Relaxed structures: Ta2Nb2CN

In Ta2Nb2CN, every Ta atom was replaced by Ti or Zr. Each began in the structure of Ta2Nb2CN, and the atoms and the lattice relaxed within its symmetry.

Ta2Nb2CN (P3m1), relaxed in PBEsol (GPAW):
{"group": "P3m1", "cell": {"a": 3.104, "c": 9.711}, "sites": [["C", "1a", 0, 0, 0.5011], ["N", "1a", 0, 0, 0.9987], ["Nb", "1b", "1/3", "2/3", 0.1223], ["Nb", "1c", "2/3", "1/3", 0.3737], ["Ta", "1b", "1/3", "2/3", 0.6282], ["Ta", "1c", "2/3", "1/3", 0.876]]}

Ta2Nb2CN (P3m1), relaxed in MS1 (VASP):
{"group": "P3m1", "cell": {"a": 3.114, "c": 9.741}, "sites": [["C", "1a", 0, 0, 0.5026], ["N", "1a", 0, 0, 0.9968], ["Nb", "1b", "1/3", "2/3", 0.1222], ["Nb", "1c", "2/3", "1/3", 0.3745], ["Ta", "1b", "1/3", "2/3", 0.6288], ["Ta", "1c", "2/3", "1/3", 0.8751]]}

Ti2Nb2CN (P3m1), relaxed in PBEsol (GPAW):
{"group": "P3m1", "cell": {"a": 3.05, "c": 9.705}, "sites": [["C", "1a", 0, 0, 0.5056], ["N", "1a", 0, 0, 0.9928], ["Nb", "1b", "1/3", "2/3", 0.121], ["Nb", "1c", "2/3", "1/3", 0.3762], ["Ti", "1b", "1/3", "2/3", 0.6265], ["Ti", "1c", "2/3", "1/3", 0.8779]]}

Ti2Nb2CN (P3m1), relaxed in MS1 (VASP):
{"group": "P3m1", "cell": {"a": 3.072, "c": 9.775}, "sites": [["C", "1a", 0, 0, 0.5054], ["N", "1a", 0, 0, 0.9922], ["Nb", "1b", "1/3", "2/3", 0.1222], ["Nb", "1c", "2/3", "1/3", 0.3765], ["Ti", "1b", "1/3", "2/3", 0.6274], ["Ti", "1c", "2/3", "1/3", 0.8763]]}

Zr2Nb2CN (P3m1), relaxed in PBEsol (GPAW):
{"group": "P3m1", "cell": {"a": 3.17, "c": 10.195}, "sites": [["C", "1a", 0, 0, 0.4848], ["N", "1a", 0, 0, 0.0135], ["Nb", "1b", "1/3", "2/3", 0.1277], ["Nb", "1c", "2/3", "1/3", 0.3683], ["Zr", "1b", "1/3", "2/3", 0.6181], ["Zr", "1c", "2/3", "1/3", 0.8876]]}

Zr2Nb2CN (P3m1), relaxed in MS1 (VASP):
{"group": "P3m1", "cell": {"a": 3.195, "c": 10.276}, "sites": [["C", "1a", 0, 0, 0.4842], ["N", "1a", 0, 0, 0.014], ["Nb", "1b", "1/3", "2/3", 0.1286], ["Nb", "1c", "2/3", "1/3", 0.3684], ["Zr", "1b", "1/3", "2/3", 0.6179], ["Zr", "1c", "2/3", "1/3", 0.8869]]}

Zr2Nb2CN (P3m1), held on the lattice of Ta2Nb2CN, relaxed in r2SCAN (VASP):
{"group": "P3m1", "cell": {"a": 3.12, "c": 9.79}, "sites": [["C", "1a", 0, 0, 0.4867], ["N", "1a", 0, 0, 0.0118], ["Nb", "1b", "1/3", "2/3", 0.1296], ["Nb", "1c", "2/3", "1/3", 0.3672], ["Zr", "1b", "1/3", "2/3", 0.6247], ["Zr", "1c", "2/3", "1/3", 0.8801]]}

Zr2Nb2CN (P3m1), held on the lattice of Ta2Nb2CN, relaxed in PBEsol (GPAW):
{"group": "P3m1", "cell": {"a": 3.104, "c": 9.71}, "sites": [["C", "1a", 0, 0, 0.4875], ["N", "1a", 0, 0, 0.0111], ["Nb", "1b", "1/3", "2/3", 0.1283], ["Nb", "1c", "2/3", "1/3", 0.3671], ["Zr", "1b", "1/3", "2/3", 0.6242], ["Zr", "1c", "2/3", "1/3", 0.8817]]}

Zr2Nb2CN (P3m1), held on the lattice of Ta2Nb2CN, relaxed in MS1 (VASP):
{"group": "P3m1", "cell": {"a": 3.114, "c": 9.74}, "sites": [["C", "1a", 0, 0, 0.487], ["N", "1a", 0, 0, 0.0116], ["Nb", "1b", "1/3", "2/3", 0.1293], ["Nb", "1c", "2/3", "1/3", 0.3671], ["Zr", "1b", "1/3", "2/3", 0.6243], ["Zr", "1c", "2/3", "1/3", 0.8807]]}
